Computed properties of CdGe2SiS5 (Cm)

CdGe2SiS5 was modelled from PbGe2SiSe5 (Cm; itself made from Ge2Sb2Te5 by substitution) by replacing Se by S, then replacing Pb by Cd.

Structure relaxed by PBE in the program VASP. Also run on that structure: the hybrid HSE06@PBE (GPAW) and r2SCAN (GPAW). Relaxed separately: the machine-learned potential PET-OMat-S.

Computing times, on virtual CPUs of a shared server
Method | k-points | One run
PBE (VASP) | 6×6×4 | not given
r2SCAN (GPAW) | 6×6×4 | 9.4 min on 2 CPUs
HSE06@PBE (GPAW) | 3×3×2 | 94 s on 2 CPUs
PET-OMat-S | n/a | under 1 s on 1 CPU
One run is the wall time to compute the 9-atom cell from scratch, at fixed geometry with those k-points, plus any analysis of its bands, orbitals and charges, which differs between methods.

A machine-learned potential finds that this structure, once disturbed, distorts and gains at least 120 meV per atom. The formation energy's elemental references include the S8 molecule.

The crystal is monoclinic (Cm). Its primitive cell in POSCAR format:
CdGe2SiS5
1.0
5.8567 -2.6755 0.0712
5.8567 2.6755 0.0712
-5.7746 0 5.9079
Si Ge S Cd
1 2 5 1
Direct
0.1016 0.1016 0.4111
0.4878 0.4878 0.0068
0.2961 0.2961 0.2015
0.3498 0.3498 0.5501
0.195 0.195 0.7562
0.0154 0.0154 0.0365
0.8484 0.8484 0.234
0.5974 0.5974 0.3884
0.9087 0.9087 0.6154

Cd has 6 S at 2.69 to 2.77 Å; Si has 6 S at 2.22 to 2.68 Å.

Band gap (eV): PBE gives 0.23, HSE06@PBE gives 0.68, r2SCAN gives 0.35
Formation energy (eV/atom): PBE gives −0.259, PET-OMat-S gives −0.279
Volume per atom (Å³): PBE gives 20.82, PET-OMat-S gives 22.16

At 0 K, PET-OMat-S finds it unstable, with imaginary vibration at the zone centre (down to 291i cm⁻¹).